Relaxed structures: Fe2Ni3Zn

The amount of Pt in Fe2Ni3Zn was varied, by putting it in place of one Ni atom (site 2 of 4) in cells of 24 and 12 atoms. In each cell the atoms and the lattice relaxed.

Pt substituting for Ni (site 2 of 4) in Fe2Ni3Zn (P4/mmm), 8.33% Pt, spin-polarized, relaxed in PBEsol:
24
Lattice="-2.5361 2.5361 0 -2.5361 -2.5361 0 2.5361 0 20.9886" pbc="T T T"
Zn -2.536 0 1.636
Zn 0 0 1.636
Pt -1.268 -1.268 3.538
Ni -1.268 1.268 3.595
Fe -2.536 0 5.392
Fe 0 0 5.392
Ni -1.268 -1.268 7.104
Ni -1.268 1.268 7.102
Fe -2.536 0 8.825
Fe 0 0 8.825
Ni -1.268 -1.268 10.546
Ni -1.268 1.268 10.544
Fe -2.536 0 12.264
Fe 0 0 12.264
Ni -1.268 -1.268 13.985
Ni -1.268 1.268 13.985
Fe -2.536 0 15.699
Fe 0 0 15.699
Ni -1.268 -1.268 17.381
Ni -1.268 1.268 17.381
Zn -2.536 0 19.145
Zn 0 0 19.145
Ni -1.268 -1.268 20.88
Ni -1.268 1.268 20.887

Pt substituting for Ni (site 2 of 4) in Fe2Ni3Zn (P4/mmm), 16.7% Pt, spin-polarized, relaxed in PBEsol:
12
Lattice="2.5831 0 0 0 2.5831 0 0 0 20.7277" pbc="T T T"
Zn 0 0 1.523
Pt 1.292 1.292 3.511
Fe 0 0 5.404
Ni 1.292 1.292 7.085
Fe 0 0 8.768
Ni 1.292 1.292 10.452
Fe 0 0 12.133
Ni 1.292 1.292 13.815
Fe 0 0 15.493
Ni 1.292 1.292 17.138
Zn 0 0 18.858
Ni 1.292 1.292 20.551
